Computed properties of MgNbFeCo (P4/nmm)

MgNbFeCo was modelled from MgNbCo2 (Fm-3m) by making a 1 + 1 superlattice of Co and Fe (001) planes.

VASP relaxed the cell in PBEsol, with PBE PAW potentials (Mg, Fe, Co, Nb_sv), a 450 eV cutoff, Gaussian smearing of 0.1 eV. That geometry also served for mBEEF (VASP). A copy was also relaxed with the hybrid HSE06 (our DFT code) and the machine-learned potential MACE-MPA-0.

Computing times, on virtual CPUs of a shared AMD EPYC server
Method | k-points | One run
PBEsol (VASP) | 9×9×7 | not given
mBEEF (VASP) | 9×9×7 | not given
r2SCAN (our DFT code) | 9×9×7 | 42 s on 1 CPU
HSE06 (our DFT code) | 9×9×7 | 82 s on 8 CPUs
HSE03 (our DFT code) | 9×9×7 | 74 s on 8 CPUs
MACE-MPA-0 | n/a | under 1 s on 1 CPU
PBEsol+DMFT (w2dynamics) | 8×8×6 | not given
One run is the wall time to compute the 8-atom cell from scratch, at fixed geometry with those k-points, plus any analysis of its bands, orbitals and charges, which differs between methods. DMFT's k-points and times are for primitive cells, which can have fewer atoms, and one run covers its bands and all the iterations of its loop.

The properties listed below are for a state with no moment on Co or Fe. HSE06 tends to make a metal's bands too wide and its moments too large, so a GGA is often nearer to measurement. mBEEF is a meta-GGA that was fitted to molecules, solids and adsorption together. The density of states is a broadened average over interpolated bands, and can be 20% or more from the value at the Fermi level itself.

Tetragonal, P4/nmm (No. 129, origin choice 1), with a = 4.207 Å, c = 5.938 Å
Mg 2c (0, 1/2, 0.254)
Fe 2a (0, 0, 0)
Co 2b (0, 0, 1/2)
Nb 2c (1/2, 0, 0.242)

Formation energy (eV/atom): PBEsol gives −0.042, HSE06 gives 0.320, MACE-MPA-0 gives −0.025
Volume per atom (Å³): PBEsol gives 13.14, HSE06 gives 13.20, MACE-MPA-0 gives 13.90
Bulk modulus (GPa): MACE-MPA-0 gives 167
Density of states within 0.4 eV of E_F (states/eV per atom): PBEsol gives 0.51, HSE06 gives 0.12, mBEEF gives 0.28
Shear modulus (GPa): MACE-MPA-0 gives 82
Debye temperature from elasticity (K): MACE-MPA-0 gives 476

It has no band gap in PBEsol, and the states at the Fermi level are mainly Co d and Fe d. It has none in HSE06 or HSE03 either. Dynamical mean-field theory (PBEsol+DMFT in w2dynamics; U = 7.3 eV and J = 0.88 eV on Co d; U = 6.6 eV and J = 0.82 eV on Fe d; U = 3 eV and J = 0.48 eV on Nb d) describes the paramagnet at 600 K. Such results depend on U and J. The paramagnet is a Fermi liquid. It has a mass enhancement of 1.4 and no large unscreened d moment.

At 0 K, PBEsol in our DFT code finds no imaginary vibration at the zone centre.